Tetragonal Ti2Mn2VNiAl2 from first principles

This crystal was derived from TiMnFeAl (F-43m) by replacing 50% of the Fe by V in an ordered pattern, then replacing Fe by Ni.

How was it computed?
Structure relaxed by r2SCAN in the program VASP. Also run on that structure: TM (VASP). Relaxed separately: the machine-learned potential PET-OMat-S.

Computing times, on virtual CPUs of a shared AMD EPYC server
Method | k-points | One run
r2SCAN (VASP) | 9×9×6 | not given
r2SCAN (GPAW) | 9×9×6 | 11 min on 8 CPUs
TM (VASP) | 9×9×6 | not given
PET-OMat-S | n/a | under 1 s on 1 CPU
PBEsol+DMFT (w2dynamics) | 10×10×8 | not given
One run is the wall time to compute the 8-atom cell from scratch, at fixed geometry with those k-points, plus any analysis of its bands, orbitals and charges, which differs between methods. DMFT's k-points and times are for primitive cells, which can have fewer atoms, and one run covers its bands and all the iterations of its loop.

r2SCAN tends to overstate a metal's moments. The formation energy's elemental references include antiferromagnetic fcc Mn. TM is Tao and Mo's meta-GGA, which comes from an expansion of the density matrix. The density of states is a broadened average over interpolated bands, and can be 20% or more from the value at the Fermi level itself. The spins were started parallel, and another order may lie lower.

Where are the atoms?
The crystal is tetragonal (P-4m2). Its primitive cell in extended XYZ format, in Å:
8
Lattice="3.032 3.032 0 -3.032 3.032 0 0 0 6.1268" pbc="T T T"
Al 0 0 3.073
Al 0 3.032 6.117
Ti 0 0 6.051
Ti 0 3.032 3.139
Mn 1.516 1.516 4.595
Mn -1.516 1.516 1.532
V 1.516 1.516 1.532
Ni -1.516 1.516 4.595

What is known of its stability?
At 0 K, PET-OMat-S finds no imaginary vibration in a supercell of 64 atoms.

What does the calculation predict?
Property | r2SCAN | PET-OMat-S | TM
Formation energy (eV/atom) | −0.323 | −0.306 | n/a
Spin moment per atom (μB) | 0.89 | n/a | 0.74
Volume per atom (Å³) | 14.08 | 13.54 | n/a
Bulk modulus (GPa) | n/a | 120 | n/a
Density of states at E_F (states/eV per atom) | 0.58 | n/a | 1.18

It has no band gap in r2SCAN, and the states at the Fermi level are mainly Mn d, Ti d and V d. Dynamical mean-field theory (PBEsol+DMFT in w2dynamics; U = 6 eV and J = 0.76 eV on Mn d; U = 8.5 eV and J = 0.93 eV on Ni d; U = 3.7 eV and J = 0.57 eV on Ti d; U = 4.9 eV and J = 0.64 eV on V d) describes the paramagnet at 600 K. Such results depend on U and J. The paramagnet is a metal whose quasiparticles are damped, so its mass enhancement is rough. It has a mass enhancement of 2.7 and unscreened d moments of up to 2.0 μB.